Relaxed structures: Ga2Al3N2P3

In Ga2Al3N2P3, one Al atom in 9 (site 2 of 3) was replaced by Si or Ge. All runs used one cell of 30 atoms, in which the atoms and the lattice relaxed.

Ga2Al3N2P3 (P1), relaxed in r2SCAN:
30
Lattice="-1.3591 -3.5598 4.738 1.3587 -7.1197 -4.7382 8.0839 1.7803 4.8146" pbc="T T T"
N 2.634 -7.12 -3.215
Ga 2.245 -5.34 -2.161
N 0.485 -8.899 -1.157
N 0.485 -5.34 -1.157
Ga 5.895 -5.339 -0.732
P 3.626 -5.34 -0.279
Al 0.32 -7.12 -0.149
Al 0.32 -3.56 -0.149
P 7.589 -5.339 0.834
Al 3.125 -7.12 1.092
Al 3.125 -3.56 1.092
N 1.275 -7.12 1.523
N 1.275 -3.56 1.523
Al 7.268 -7.119 2.257
Al 7.268 -3.559 2.257
P 4.921 -7.119 2.63
Ga 0.886 -5.34 2.577
P 4.921 -3.559 2.63
Ga 0.886 -1.78 2.577
P 4.922 0 2.631
N -0.873 -5.339 3.581
Ga 4.536 -5.339 4.006
Ga 4.536 -1.779 4.006
P 2.267 -5.34 4.459
P 2.267 -1.78 4.459
Al -1.039 -3.56 4.589
P 6.23 -5.339 5.572
P 6.23 -1.779 5.572
Al 1.767 -3.56 5.831
Al 5.909 -3.559 6.995

Ga2Al3N2P3 (P1), relaxed in PBEsol:
30
Lattice="-1.3515 -3.5423 4.7156 1.3505 -7.0847 -4.7159 8.1068 1.772 4.8117" pbc="T T T"
N 2.617 -7.085 -3.19
Ga 2.239 -5.314 -2.16
N 0.496 -8.856 -1.146
N 0.496 -5.313 -1.146
Ga 5.896 -5.313 -0.703
P 3.626 -5.314 -0.279
Al 0.332 -7.084 -0.159
Al 0.332 -3.542 -0.159
P 7.61 -5.312 0.837
Al 3.123 -7.085 1.107
Al 3.123 -3.543 1.108
N 1.266 -7.085 1.525
N 1.266 -3.543 1.525
Al 7.287 -7.083 2.276
Al 7.287 -3.541 2.276
P 4.938 -7.084 2.62
Ga 0.888 -5.314 2.556
P 4.938 -3.542 2.62
Ga 0.889 -1.771 2.556
P 4.938 0.001 2.621
N -0.855 -5.313 3.57
Ga 4.545 -5.313 4.013
Ga 4.546 -1.77 4.013
P 2.275 -5.314 4.436
P 2.275 -1.772 4.437
Al -1.019 -3.542 4.557
P 6.258 -5.312 5.553
P 6.259 -1.77 5.553
Al 1.772 -3.543 5.823
Al 5.936 -3.541 6.992

Si substituting for Al (site 2 of 3) in Ga2Al3N2P3 (P1), 1 in 9, relaxed in r2SCAN:
30
Lattice="-1.3469 -3.5443 4.6932 1.3529 -7.0888 -4.6916 8.1155 1.767 4.7948" pbc="T T T"
N 2.613 -7.098 -3.172
Ga 2.257 -5.365 -2.141
N 0.492 -8.857 -1.145
N 0.514 -5.312 -1.144
Ga 5.891 -5.344 -0.704
Al 0.343 -7.094 -0.173
P 3.613 -5.354 -0.219
Al 0.336 -3.534 -0.153
P 7.603 -5.311 0.832
Si 3.126 -7.102 1.064
Al 3.127 -3.526 1.134
N 1.38 -7.104 1.487
N 1.276 -3.525 1.532
Al 7.28 -7.089 2.265
Al 7.299 -3.541 2.275
Ga 0.879 -1.764 2.548
P 4.859 -7.104 2.571
Ga 0.911 -5.272 2.556
P 4.943 -3.527 2.627
P 4.945 -0.013 2.603
N -0.843 -5.322 3.544
Ga 4.559 -5.315 3.984
Ga 4.565 -1.756 4.021
P 2.289 -5.32 4.416
Al -1.035 -3.546 4.532
P 2.268 -1.745 4.457
P 6.294 -5.331 5.519
P 6.283 -1.774 5.543
Al 1.769 -3.563 5.815
Al 5.955 -3.557 6.954

Si substituting for Al (site 2 of 3) in Ga2Al3N2P3 (P1), 1 in 9, relaxed in PBEsol:
30
Lattice="-1.3392 -3.532 4.6679 1.3454 -7.0642 -4.6662 8.1378 1.7606 4.7885" pbc="T T T"
N 2.598 -7.074 -3.148
Ga 2.254 -5.339 -2.137
N 0.497 -8.826 -1.133
N 0.525 -5.291 -1.132
Ga 5.894 -5.327 -0.679
Al 0.355 -7.067 -0.18
P 3.614 -5.329 -0.217
Al 0.347 -3.523 -0.16
P 7.621 -5.292 0.837
Si 3.132 -7.078 1.065
Al 3.128 -3.509 1.15
N 1.38 -7.078 1.49
N 1.27 -3.513 1.532
Al 7.29 -7.064 2.282
Al 7.316 -3.528 2.292
Ga 0.916 -5.262 2.534
Ga 0.876 -1.759 2.528
P 4.868 -7.081 2.559
P 4.96 -3.511 2.619
P 4.96 -0.016 2.593
N -0.825 -5.306 3.528
Ga 4.574 -5.296 3.982
Ga 4.575 -1.749 4.028
P 2.301 -5.302 4.391
P 2.276 -1.746 4.431
Al -1.018 -3.535 4.498
P 6.323 -5.313 5.497
P 6.312 -1.767 5.526
Al 1.774 -3.555 5.804
Al 5.978 -3.547 6.944

Ge substituting for Al (site 2 of 3) in Ga2Al3N2P3 (P1), 1 in 9, relaxed in r2SCAN:
30
Lattice="-1.351 -3.5454 4.6999 1.3574 -7.0894 -4.6971 8.17 1.7664 4.8096" pbc="T T T"
N 2.637 -7.095 -3.178
Ga 2.237 -5.348 -2.152
N 0.523 -8.859 -1.139
N 0.497 -5.319 -1.145
Ga 5.947 -5.346 -0.689
P 3.65 -5.308 -0.266
Al 0.31 -7.093 -0.174
Al 0.33 -3.541 -0.15
P 7.669 -5.314 0.844
Ge 3.192 -7.095 1.098
Al 3.139 -3.526 1.132
N 1.269 -7.095 1.504
N 1.283 -3.538 1.528
Al 7.375 -7.09 2.284
Al 7.334 -3.549 2.285
P 4.999 -7.097 2.639
Ga 0.888 -5.298 2.555
P 4.968 -3.54 2.628
Ga 0.901 -1.765 2.553
P 4.975 -0.007 2.606
N -0.861 -5.319 3.555
Ga 4.578 -5.31 4.012
Ga 4.613 -1.76 4.019
P 2.295 -5.326 4.411
P 2.315 -1.785 4.435
Al -1.028 -3.545 4.544
P 6.309 -5.33 5.544
P 6.327 -1.777 5.555
Al 1.786 -3.569 5.819
Al 5.991 -3.554 6.977

Ge substituting for Al (site 2 of 3) in Ga2Al3N2P3 (P1), 1 in 9, relaxed in PBEsol:
30
Lattice="-1.3451 -3.534 4.6767 1.35 -7.0663 -4.6739 8.184 1.7618 4.8008" pbc="T T T"
N 2.618 -7.071 -3.154
Ga 2.233 -5.327 -2.15
N 0.522 -8.831 -1.129
N 0.508 -5.299 -1.134
Ga 5.942 -5.331 -0.667
P 3.648 -5.278 -0.265
Al 0.323 -7.07 -0.18
Al 0.341 -3.529 -0.159
P 7.68 -5.294 0.845
Ge 3.198 -7.074 1.087
Al 3.134 -3.509 1.15
N 1.28 -7.074 1.503
N 1.273 -3.526 1.529
Al 7.373 -7.065 2.293
Al 7.344 -3.536 2.3
Ga 0.892 -5.283 2.535
Ga 0.893 -1.76 2.532
P 4.991 -7.071 2.631
P 4.981 -3.526 2.617
P 4.985 -0.008 2.593
N -0.844 -5.303 3.541
Ga 4.583 -5.286 4.015
Ga 4.619 -1.753 4.02
P 2.3 -5.309 4.388
P 2.32 -1.793 4.406
Al -1.014 -3.535 4.51
P 6.333 -5.313 5.523
P 6.348 -1.771 5.535
Al 1.785 -3.563 5.812
Al 6.006 -3.542 6.967
